Relaxed structures: SrAgCrSe3

One point defect at a time was put into SrAgCrSe3: Cr vacancy; Sr vacancy; Se-on-Ag antisite. The perfect cell has 24 atoms. Its lattice was held, and the atoms relaxed.

SrAgCrSe3 (P21/m), spin-polarized, relaxed in PBEsol:
{"group": "P2_1/m", "cell": {"a": 7.462, "b": 3.935, "c": 9.194, "beta": 107.27}, "sites": [["Ag", "2e", 0.0893, 0.25, 0.1017], ["Cr", "2e", 0.3233, 0.75, 0.3498], ["Se", "2e", 0.1065, 0.25, 0.3837], ["Se", "2e", 0.2998, 0.75, 0.0524], ["Se", "2e", 0.4523, 0.75, 0.6307], ["Sr", "2e", 0.2313, 0.25, 0.7741]]}

SrAgCrSe3 (P21/m), spin-polarized, relaxed in r2SCAN+rVV10:
{"group": "P2_1/m", "cell": {"a": 7.595, "b": 3.972, "c": 9.266, "beta": 107.16}, "sites": [["Ag", "2e", 0.089, 0.25, 0.0976], ["Cr", "2e", 0.3252, 0.75, 0.3511], ["Se", "2e", 0.1064, 0.25, 0.38], ["Se", "2e", 0.2985, 0.75, 0.0504], ["Se", "2e", 0.4505, 0.75, 0.6323], ["Sr", "2e", 0.2313, 0.25, 0.7733]]}

A neutral Cr vacancy in SrAgCrSe3 (P21/m), 24-atom cell, spin-polarized, relaxed in r2SCAN:
23
Lattice="0 7.9827 0 7.6668 -3.9914 0.0525 -4.8637 0 -8.9337" pbc="T T T"
Se 0.261 -0.998 -8.808
Ag -4.491 6.985 -8.359
Ag 3.002 -0.998 -8.258
Se -2.872 1.056 -8.341
Se -2.872 4.931 -8.341
Sr 0.586 1.043 -6.555
Sr 0.586 4.944 -6.555
Cr 4.485 -2.975 -5.713
Cr 4.485 0.979 -5.713
Se -1.592 2.994 -5.689
Se 2.796 2.994 -5.572
Se -1.555 6.985 -5.613
Se 2.77 -0.998 -5.53
Se 0.479 0.787 -3.257
Se 0.479 5.2 -3.257
Se 4.518 -3.134 -3.2
Se 4.518 1.138 -3.2
Cr -1.401 6.985 -3.126
Sr 2.307 2.994 -2.062
Sr 2.68 -0.998 -1.941
Ag 6.535 -2.433 -1.418
Ag 6.535 0.437 -1.418
Se 5.7 2.994 -0.407

A neutral Cr vacancy in SrAgCrSe3 (P21/m), 24-atom cell, spin-polarized, relaxed in PBEsol:
23
Lattice="0 7.8708 0 7.462 -3.9354 0.0253 -4.7031 0 -8.7955" pbc="T T T"
Se 0.243 -0.984 -8.701
Se -2.677 1.047 -8.208
Se -2.677 4.857 -8.208
Ag -4.302 6.887 -8.163
Ag 2.975 -0.984 -8.084
Sr 0.534 1.048 -6.531
Sr 0.534 4.855 -6.531
Cr 4.365 -2.922 -5.691
Cr 4.365 0.954 -5.691
Se -1.552 2.952 -5.483
Se 2.718 2.952 -5.496
Se -1.521 6.887 -5.498
Se 2.681 -0.984 -5.433
Se 0.485 0.78 -3.273
Se 0.485 5.123 -3.273
Se 4.402 -3.111 -3.209
Se 4.402 1.144 -3.209
Cr -1.328 6.887 -3.039
Sr 2.241 2.952 -1.998
Sr 2.596 -0.984 -1.937
Ag 6.389 -2.415 -1.408
Ag 6.389 0.447 -1.408
Se 5.566 2.952 -0.461

A neutral Cr vacancy in SrAgCrSe3 (P21/m), 24-atom cell, spin-polarized, relaxed in r2SCAN+rVV10:
23
Lattice="0 7.9431 0 7.5949 -3.9715 0.0448 -4.8096 0 -8.8824" pbc="T T T"
Se 0.246 -0.993 -8.776
Se -2.807 1.054 -8.297
Se -2.807 4.903 -8.297
Ag -4.432 6.95 -8.3
Ag 2.988 -0.993 -8.203
Sr 0.57 1.045 -6.553
Sr 0.57 4.912 -6.553
Cr 4.44 -2.96 -5.687
Cr 4.44 0.974 -5.687
Se -1.569 2.979 -5.623
Se -1.535 6.95 -5.585
Se 2.726 -0.993 -5.496
Se 2.758 2.979 -5.536
Se 0.483 0.796 -3.261
Se 0.483 5.161 -3.261
Se 4.479 -3.111 -3.185
Se 4.479 1.125 -3.185
Cr -1.378 6.95 -3.108
Sr 2.3 2.979 -2.031
Sr 2.642 -0.993 -1.937
Ag 6.492 -2.424 -1.408
Ag 6.492 0.438 -1.408
Se 5.631 2.979 -0.405

A neutral Sr vacancy in SrAgCrSe3 (P21/m), 24-atom cell, spin-polarized, relaxed in r2SCAN:
23
Lattice="0 7.9827 0 7.6668 -3.9914 0.0525 -4.8637 0 -8.9337" pbc="T T T"
Se -2.736 1.073 -8.373
Se -2.736 4.914 -8.373
Ag 3.169 -0.998 -8.058
Ag -4.23 6.985 -8.084
Sr 0.401 1.003 -6.841
Sr 0.401 4.984 -6.841
Cr 4.301 -2.963 -5.724
Cr 4.301 0.967 -5.724
Se -1.709 2.994 -5.611
Se 2.551 2.994 -5.557
Se -1.708 6.985 -5.643
Se 2.567 -0.998 -5.541
Se 0.13 1.043 -3.41
Se 0.13 4.944 -3.41
Se 4.44 -2.989 -3.219
Se 4.44 0.994 -3.219
Cr -1.566 6.985 -3.155
Cr -1.575 2.994 -3.104
Sr 2.347 2.994 -2.133
Ag -0.31 0.909 -0.883
Ag -0.31 5.078 -0.883
Se 5.675 -0.998 -0.429
Se 5.593 2.994 -0.417

A neutral Sr vacancy in SrAgCrSe3 (P21/m), 24-atom cell, spin-polarized, relaxed in PBEsol:
23
Lattice="0 7.8708 0 7.462 -3.9354 0.0253 -4.7031 0 -8.7955" pbc="T T T"
Se -2.642 1.013 -8.22
Se -2.642 4.89 -8.22
Ag 3.088 -0.984 -7.896
Ag 3.22 2.952 -7.852
Sr 0.389 0.99 -6.807
Sr 0.389 4.913 -6.807
Cr 4.164 -2.917 -5.682
Cr 4.164 0.949 -5.682
Se -1.67 2.952 -5.509
Se -1.673 6.887 -5.546
Se 2.485 -0.984 -5.422
Se 2.46 2.952 -5.397
Se 0.205 1.028 -3.415
Se 0.205 4.875 -3.415
Se 4.383 -2.939 -3.215
Se 4.383 0.972 -3.215
Cr -1.458 6.887 -3.103
Cr -1.445 2.952 -3.031
Sr 2.359 2.952 -2.013
Ag -0.264 0.917 -0.931
Ag -0.264 4.986 -0.931
Se 5.496 -0.984 -0.496
Se 5.425 2.952 -0.465

A neutral Sr vacancy in SrAgCrSe3 (P21/m), 24-atom cell, spin-polarized, relaxed in r2SCAN+rVV10:
23
Lattice="0 7.9431 0 7.5949 -3.9715 0.0448 -4.8096 0 -8.8824" pbc="T T T"
Se -2.69 1.052 -8.335
Se -2.69 4.905 -8.335
Ag 3.149 -0.993 -8.002
Ag -4.221 6.95 -8.02
Sr 0.397 0.997 -6.824
Sr 0.397 4.96 -6.824
Cr 4.257 -2.949 -5.7
Cr 4.257 0.963 -5.7
Se -1.684 2.979 -5.584
Se -1.689 6.95 -5.61
Se 2.53 -0.993 -5.497
Se 2.515 2.979 -5.504
Se 0.157 1.028 -3.41
Se 0.157 4.929 -3.41
Se 4.397 -2.964 -3.2
Se 4.397 0.978 -3.2
Cr -1.541 2.979 -3.084
Cr -1.54 6.95 -3.132
Sr 2.341 2.979 -2.094
Ag -0.293 0.912 -0.893
Ag -0.293 5.045 -0.893
Se 5.607 -0.993 -0.437
Se 5.529 2.979 -0.422

A neutral Se-on-Ag antisite in SrAgCrSe3 (P21/m), 24-atom cell, spin-polarized, relaxed in r2SCAN:
24
Lattice="0 7.9827 0 7.6668 -3.9914 0.0525 -4.8637 0 -8.9337" pbc="T T T"
Se -3.573 2.994 -8.789
Se -2.661 0.736 -8.245
Ag 3.066 2.993 -8.236
Se -2.661 5.251 -8.245
Sr 0.434 0.958 -6.751
Sr 0.434 5.029 -6.751
Cr 4.32 -3.002 -5.686
Cr 4.32 1.006 -5.686
Se -1.685 2.993 -5.598
Se 2.569 2.993 -5.621
Se 2.61 -0.998 -5.524
Se -1.684 6.985 -5.534
Se 0.163 0.942 -3.271
Se 0.163 5.045 -3.271
Se 4.462 -2.983 -3.19
Se 4.462 0.987 -3.19
Cr -1.574 2.993 -3.083
Cr -1.569 6.985 -3.043
Sr 2.309 2.994 -2.617
Sr 2.38 -0.998 -2.1
Ag 7.036 -2.791 -0.735
Ag 7.036 0.796 -0.735
Se 5.205 -0.998 -0.338
Se 5.528 2.993 -0.339

A neutral Se-on-Ag antisite in SrAgCrSe3 (P21/m), 24-atom cell, spin-polarized, relaxed in PBEsol:
24
Lattice="0 7.8708 0 7.462 -3.9354 0.0253 -4.7031 0 -8.7955" pbc="T T T"
Se -3.644 2.952 -8.541
Se -2.541 0.711 -8.165
Se -2.541 5.192 -8.165
Ag 2.964 2.952 -8.023
Sr 0.466 0.944 -6.671
Sr 0.466 4.959 -6.671
Cr 4.219 -2.966 -5.648
Cr 4.219 0.999 -5.648
Se -1.628 2.952 -5.545
Se -1.617 6.887 -5.461
Se 2.546 -0.984 -5.368
Se 2.515 2.952 -5.446
Se 0.217 0.964 -3.295
Se 0.217 4.939 -3.295
Se 4.394 -2.934 -3.198
Se 4.394 0.966 -3.198
Cr -1.476 2.952 -3.061
Cr -1.474 6.887 -3.002
Sr 2.34 2.952 -2.348
Sr 2.308 -0.984 -2.094
Ag 6.836 -2.816 -0.83
Ag 6.836 0.849 -0.83
Se 5.051 -0.984 -0.398
Se 5.293 2.952 -0.369

A neutral Se-on-Ag antisite in SrAgCrSe3 (P21/m), 24-atom cell, spin-polarized, relaxed in r2SCAN+rVV10:
24
Lattice="0 7.9431 0 7.5949 -3.9715 0.0448 -4.8096 0 -8.8824" pbc="T T T"
Se -3.612 2.979 -8.685
Se -2.627 0.721 -8.236
Ag 3.007 2.979 -8.152
Se -2.627 5.237 -8.236
Sr 0.44 0.953 -6.721
Sr 0.44 5.004 -6.721
Cr 4.282 -2.991 -5.672
Cr 4.282 1.005 -5.672
Se -1.657 2.979 -5.596
Se 2.576 -0.993 -5.467
Se 2.543 2.979 -5.543
Se -1.653 6.95 -5.516
Se 0.197 0.958 -3.275
Se 0.197 4.999 -3.275
Se 4.442 -2.96 -3.19
Se 4.442 0.974 -3.19
Cr -1.525 2.979 -3.086
Cr -1.527 6.95 -3.033
Sr 2.347 2.979 -2.484
Sr 2.358 -0.993 -2.097
Ag 6.959 -2.806 -0.759
Ag 6.959 0.82 -0.759
Se 5.147 -0.993 -0.352
Se 5.416 2.979 -0.343
